Relaxed structures: NbWTe4

The amount of I in NbWTe4 was varied, by putting it in place of one Te atom (next to 3 W) in cells of 24 and 6 atoms. In each cell the atoms and the lattice relaxed.

I substituting for Te (next to 3 W) in NbWTe4 (P-6m2), 6.25% I, relaxed in rev-vdW-DF2 (VASP):
{"group": "P3m1", "cell": {"a": 7.198, "c": 13.852}, "sites": [["I", "1a", 0, 0, 0.632], ["Nb", "1a", 0, 0, 0.0001], ["Nb", "3d", 0.5008, 0.0015, 0], ["Te", "1a", 0, 0, 0.3698], ["Te", "1c", "2/3", "1/3", 0.135], ["Te", "1c", "2/3", "1/3", 0.8649], ["Te", "3d", 0.0015, 0.5008, 0.3692], ["Te", "3d", 0.1667, 0.3334, 0.1341], ["Te", "3d", 0.1668, 0.3336, 0.8656], ["Te", "3d", 0.5004, 0.0009, 0.6307], ["W", "1c", "2/3", "1/3", 0.4994], ["W", "3d", 0.1674, 0.3348, 0.5001]]}

I substituting for Te (next to 3 W) in NbWTe4 (P-6m2), 25% I, relaxed in rev-vdW-DF2 (VASP):
6
Lattice="3.6145 0 0 -1.8073 3.1303 0 0 0 13.7224" pbc="T T T"
Te 1.807 1.043 1.845
Te 0 2.087 5.046
W 1.807 1.043 6.83
I 0 2.087 8.731
Te 1.807 1.043 11.867
Nb 0 2.087 13.71
